Crystal record: In4SeS (Amm2)

This crystal was modelled from In2Se (Cmcm) by replacing 50% of the Se by S in an ordered pattern.

Our DFT code relaxed the cell in r2SCAN, with our DFT code's soft PAW datasets, plane waves to 500 eV, Gaussian smearing of 0.1 eV. A copy was also relaxed with the hybrid HSE06 (our DFT code), PBEsol (our DFT code) and the machine-learned potential PET-MAD-S 1.6.

Computing times, on virtual CPUs of a shared Intel Xeon server
Method | k-points | One run
r2SCAN (our DFT code) | 6×9×9 | 98 s on 2 CPUs
r2SCAN (VASP) | 6×9×9 | not given
PBEsol (our DFT code) | 6×9×9 | 98 s on 2 CPUs
r2SCAN+SOC (our DFT code) | 6×9×9 | 5 min on 2 CPUs
OFR2 (VASP) | 6×9×9 | not given
HSE06 (our DFT code) | 6×9×9 | 2.6 min on 8 CPUs
HSE12s (our DFT code) | 6×9×9 | 3 min on 8 CPUs
PET-MAD-S 1.6 | n/a | under 1 s on 1 CPU
One run is the wall time to compute the 6-atom cell from scratch, at fixed geometry with those k-points, plus any analysis of its bands, orbitals and charges, which differs between methods.

The formation energy's elemental references include the S8 molecule. HSE06 tends to make a metal's bands too wide and its moments too large, so a GGA is often nearer to measurement. The density of states is a broadened average over interpolated bands, and can be 20% or more from the value at the Fermi level itself.

Property | Method and value
Formation energy (eV/atom) | r2SCAN gives −0.409, HSE06 gives −0.326, PBEsol gives −0.302, PET-MAD-S 1.6 gives −0.399
Volume per atom (Å³) | r2SCAN gives 25.83, HSE06 gives 26.11, PBEsol gives 24.95, PET-MAD-S 1.6 gives 25.89
Density of states within 0.4 eV of E_F (states/eV per atom) | r2SCAN gives 0.24, HSE06 gives 0.20, PBEsol gives 0.29

It has no band gap in r2SCAN, and the states at the Fermi level are mainly In p and In s. It has none in HSE06 or HSE12s either.

At 0 K, PET-MAD-S 1.6 finds it unstable, with imaginary vibration at the zone centre (down to 66i cm⁻¹).

The crystal is orthorhombic (Amm2). Its primitive cell in extended XYZ format, in Å:
6
Lattice="0 0 6.0287 -2.019 -6.3661 0 2.0189 -6.3661 0" pbc="T T T"
S 0 -4.111 4.522
Se 0 -8.625 1.507
In 0 -12.472 4.522
In 0 -0.183 1.507
In 0 -8.568 4.522
In 0 -4.237 1.507